Relaxed structures: BaPdMnGa

In BaPdMnGa, a fraction x of the Pd atoms was replaced by Pt. Every composition used one cell of 12 atoms with 3 of these sites, and the atoms and the lattice relaxed.

BaPdMnGa (Cm), spin-polarized, relaxed in r2SCAN:
{"group": "Cm", "cell": {"a": 7.78, "b": 4.492, "c": 6.278, "beta": 114.44}, "sites": [["Ba", "2a", 0.4988, 0.5, 0.9969], ["Ga", "2a", 0.0062, 0.5, 0.5183], ["Mn", "2a", 0.3138, 0.5, 0.4413], ["Pd", "2a", 0.1887, 0, 0.566]]}

BaPdMnGa (Cm), spin-polarized, relaxed in PBEsol:
{"group": "Cm", "cell": {"a": 7.621, "b": 4.4, "c": 6.159, "beta": 114.38}, "sites": [["Ba", "2a", 0.0003, 0, 0.0006], ["Ga", "2a", 0.0035, 0.5, 0.5106], ["Mn", "2a", 0.3152, 0.5, 0.4459], ["Pd", "2a", 0.1884, 0, 0.5654]]}

Ba3Pd2PtMn3Ga3 (Cm), spin-polarized, relaxed in PBEsol:
{"group": "Cm", "cell": {"a": 7.617, "b": 13.195, "c": 6.172, "beta": 114.33}, "sites": [["Ba", "2a", 0.1682, 0.5, 0.9964], ["Ba", "4b", 0.1657, 0.1655, 0.0008], ["Ga", "2a", 0.1722, 0, 0.5129], ["Ga", "4b", 0.1699, 0.3327, 0.5117], ["Mn", "2a", 0.4831, 0, 0.4462], ["Mn", "4b", 0.4823, 0.3339, 0.4487], ["Pd", "4b", 0.3553, 0.1667, 0.5658], ["Pt", "2a", 0.3525, 0.5, 0.5579]]}

Ba3PdPt2Mn3Ga3 (Cm), spin-polarized, relaxed in PBEsol:
{"group": "Cm", "cell": {"a": 7.615, "b": 13.192, "c": 6.186, "beta": 114.26}, "sites": [["Ba", "2a", 0.1688, 0.5, 0.9993], ["Ba", "4b", 0.1664, 0.1679, 0.0033], ["Ga", "2a", 0.1633, 0, 0.4862], ["Ga", "4b", 0.1612, 0.334, 0.4853], ["Mn", "2a", 0.3507, 0.5, 0.549], ["Mn", "4b", 0.3499, 0.1671, 0.5512], ["Pd", "2a", 0.4782, 0, 0.4347], ["Pt", "4b", 0.4807, 0.3334, 0.4419]]}

BaPtMnGa (Cm), spin-polarized, relaxed in r2SCAN:
{"group": "Cm", "cell": {"a": 7.741, "b": 4.469, "c": 6.309, "beta": 114.07}, "sites": [["Ba", "2a", 0.0035, 0, 0.0095], ["Ga", "2a", 0.4906, 0, 0.4721], ["Mn", "2a", 0.1859, 0, 0.558], ["Pt", "2a", 0.3126, 0.5, 0.438]]}

BaPtMnGa (Cm), spin-polarized, relaxed in PBEsol:
{"group": "Cm", "cell": {"a": 7.615, "b": 4.398, "c": 6.199, "beta": 114.19}, "sites": [["Ba", "2a", 0.001, 0, 0.0036], ["Ga", "2a", 0.4942, 0, 0.4824], ["Mn", "2a", 0.183, 0, 0.5489], ["Pt", "2a", 0.3143, 0.5, 0.4426]]}
